Relaxed structures: InGa3N2As2

Films of InGa3N2As2 with (11-20) faces were cut to different thicknesses. Each has the bulk's composition, and bare surfaces. Indices refer to the conventional cell of the ordered crystal (R3m). The in-plane lattice was held at the bulk's, and all atoms relaxed.

InGa3N2As2 (R3m), relaxed in PBEsol:
{"group": "R3m", "cell": {"a": 3.633, "c": 37.17}, "sites": [["As", "3a", 0, 0, 0.1882], ["As", "3a", 0, 0, 0.9469], ["Ga", "3a", 0, 0, 0.0131], ["Ga", "3a", 0, 0, 0.253], ["Ga", "3a", 0, 0, 0.7456], ["In", "3a", 0, 0, 0.4836], ["N", "3a", 0, 0, 0.4262], ["N", "3a", 0, 0, 0.6933]]}

The (11-20) surface of InGa3N2As2 (R3m), 3.6 Å film, relaxed in PBEsol:
16
Lattice="12.5661 -0.0123 0 -1.0444 6.2055 0 0 0 14.8122" pbc="T T F"
As 6.458 4.665 5.771
As 9.99 2.567 6.047
Ga 8.62 4.406 6.925
N 3.864 0.028 7.224
Ga -0.387 2.68 7.155
In 5.957 -0.005 7.258
N 0.805 1.253 7.274
Ga 2.66 1.432 7.371
Ga 2.138 4.534 7.441
N 0.283 4.356 7.538
N 3.342 3.13 7.588
In 5.435 3.098 7.554
Ga -0.909 5.782 7.658
Ga 9.143 1.303 7.888
As 9.467 5.67 8.766
As 6.98 1.562 9.041

The (11-20) surface of InGa3N2As2 (R3m), 3.6 Å film, relaxed in r2SCAN:
16
Lattice="12.5548 -0.0238 0 -1.0491 6.2336 0 0 0 14.8122" pbc="T T F"
As 6.439 4.644 5.767
As 9.977 2.555 6.075
Ga 8.614 4.418 6.89
N 3.855 0.038 7.226
Ga -0.379 2.706 7.155
In 4.903 6.215 7.23
N 0.803 1.273 7.287
Ga 2.657 1.45 7.371
Ga 2.133 4.567 7.441
N 0.278 4.39 7.525
In 5.428 3.098 7.582
N 3.33 3.155 7.586
Ga -0.904 5.823 7.657
Ga 9.139 1.301 7.922
As 9.452 5.671 8.737
As 6.964 1.528 9.046

The (11-20) surface of InGa3N2As2 (R3m), 5.4 Å film, relaxed in PBEsol:
24
Lattice="12.5661 -0.0123 0 -1.0444 6.2055 0 0 0 16.6244" pbc="T T F"
As 6.215 4.041 5.838
As 10.114 2.609 6.024
Ga 8.562 4.406 6.549
In 4.733 6.067 6.492
N 0.828 1.347 6.807
N 2.654 6.021 6.78
Ga -0.191 2.948 6.935
Ga 2.696 1.403 6.986
Ga 0.387 0.071 8.312
As 7.023 1.287 8.312
Ga 9.445 1.846 8.312
N 3.227 2.896 8.312
In 5.403 3.311 8.312
N 0.284 4.377 8.312
Ga 2.256 4.778 8.312
As 9.434 5.853 8.312
Ga 2.696 1.403 9.638
Ga -0.191 2.948 9.69
N 0.828 1.347 9.818
N 2.654 6.021 9.845
Ga 8.562 4.406 10.075
In 4.733 6.067 10.132
As 10.114 2.609 10.601
As 6.215 4.041 10.786

The (11-20) surface of InGa3N2As2 (R3m), 5.4 Å film, relaxed in r2SCAN:
24
Lattice="12.5548 -0.0238 0 -1.0491 6.2336 0 0 0 16.6244" pbc="T T F"
As 6.214 4.07 5.824
As 10.099 2.62 6.03
Ga 8.559 4.425 6.532
In 4.718 6.085 6.475
N 0.828 1.36 6.819
N 2.643 6.053 6.789
Ga -0.191 2.96 6.929
Ga 2.693 1.409 6.981
Ga 0.379 0.074 8.312
As 7.003 1.267 8.312
Ga 9.422 1.81 8.312
N 3.227 2.9 8.312
In 5.409 3.306 8.312
N 0.28 4.385 8.312
Ga 2.244 4.799 8.312
As 9.418 5.859 8.312
Ga 2.693 1.409 9.643
Ga -0.191 2.96 9.695
N 0.828 1.36 9.806
N 2.643 6.053 9.835
Ga 8.559 4.425 10.093
In 4.718 6.085 10.15
As 10.099 2.62 10.594
As 6.214 4.07 10.801

The (11-20) surface of InGa3N2As2 (R3m), 7.2 Å film, relaxed in PBEsol:
32
Lattice="12.5661 -0.0123 0 -1.0444 6.2055 0 0 0 18.4366" pbc="T T F"
As 6.229 4.075 5.614
As 10.171 2.608 5.917
Ga 8.564 4.341 6.5
In 4.702 5.996 6.47
N 0.833 1.345 7.046
N 2.656 6.049 6.964
Ga -0.251 2.907 7.137
Ga 2.695 1.42 7.237
Ga 9.328 1.685 8.035
In 5.381 3.276 8.044
As 6.93 1.239 8.22
N 3.232 2.917 8.337
Ga 2.243 4.716 8.281
As 9.436 5.784 8.26
Ga -0.671 6.18 8.303
N 0.281 4.333 8.356
N 0.803 1.23 10.08
Ga -0.149 3.078 10.134
N 2.71 6.02 10.1
Ga 2.765 1.614 10.156
As 9.958 2.681 10.176
As 6.408 4.342 10.216
In 5.903 0.174 10.393
Ga 8.806 4.788 10.402
Ga 2.172 4.523 11.199
Ga -0.773 6.009 11.3
N 0.311 4.448 11.391
N 3.178 2.947 11.473
Ga 9.086 1.238 11.936
In 5.224 2.893 11.966
As 9.649 5.711 12.52
As 6.751 0.973 12.823

The (11-20) surface of InGa3N2As2 (R3m), 9.1 Å film, relaxed in PBEsol:
40
Lattice="12.5661 -0.0123 0 -1.0444 6.2055 0 0 0 20.2488" pbc="T T F"
As 6.161 3.966 5.582
As 10.243 2.611 5.904
In 4.622 5.931 6.326
Ga 8.551 4.287 6.411
N 2.649 6.018 7.048
N 0.816 1.363 7.106
Ga -0.231 2.947 7.206
Ga 2.67 1.381 7.29
As 6.959 1.188 7.998
Ga 9.364 1.677 8.014
In 5.348 3.196 8.013
As 9.459 5.779 8.109
Ga 0.381 0.048 8.476
N 3.212 2.858 8.483
N 0.297 4.355 8.509
Ga 2.259 4.758 8.486
In 5.83 0.164 10.124
N 0.811 1.189 10.124
Ga 2.787 1.665 10.124
As 10.028 2.708 10.124
Ga -0.088 3.184 10.124
As 6.31 4.296 10.124
Ga 8.69 4.721 10.124
N 2.641 5.912 10.124
N 0.297 4.355 11.74
Ga 0.381 0.048 11.773
N 3.212 2.858 11.766
Ga 2.259 4.758 11.763
As 9.459 5.779 12.14
Ga 9.364 1.677 12.235
In 5.348 3.196 12.236
As 6.959 1.188 12.25
Ga 2.67 1.381 12.959
Ga -0.231 2.947 13.042
N 0.816 1.363 13.142
N 2.649 6.018 13.201
Ga 8.551 4.287 13.837
In 4.622 5.931 13.923
As 10.243 2.611 14.345
As 6.161 3.966 14.667

The (11-20) surface of InGa3N2As2 (R3m), 9.1 Å film, relaxed in r2SCAN:
40
Lattice="12.5548 -0.0238 0 -1.0491 6.2336 0 0 0 20.2488" pbc="T T F"
As 6.167 4.008 5.552
As 10.227 2.631 5.906
In 4.608 5.943 6.321
Ga 8.556 4.329 6.388
N 2.633 6.039 7.047
N 0.816 1.374 7.112
Ga -0.223 2.961 7.192
Ga 2.666 1.38 7.282
As 6.944 1.18 7.987
Ga 9.347 1.663 8.008
In 5.354 3.196 7.996
As 9.439 5.799 8.115
Ga 0.372 0.056 8.472
N 3.211 2.854 8.477
N 0.291 4.364 8.507
Ga 2.247 4.778 8.487
In 5.845 0.144 10.124
N 0.811 1.185 10.124
Ga 2.782 1.673 10.124
As 10 2.704 10.124
Ga -0.109 3.21 10.124
As 6.295 4.293 10.124
Ga 8.672 4.72 10.124
N 2.639 5.923 10.124
N 0.291 4.364 11.741
Ga 0.372 0.056 11.777
N 3.211 2.854 11.772
Ga 2.247 4.778 11.762
As 9.439 5.799 12.134
Ga 9.347 1.663 12.241
As 6.944 1.18 12.261
In 5.354 3.196 12.253
Ga 2.666 1.38 12.966
N 0.816 1.374 13.137
Ga -0.223 2.961 13.057
N 2.633 6.039 13.201
Ga 8.556 4.329 13.861
In 4.608 5.943 13.928
As 10.227 2.631 14.342
As 6.167 4.008 14.697
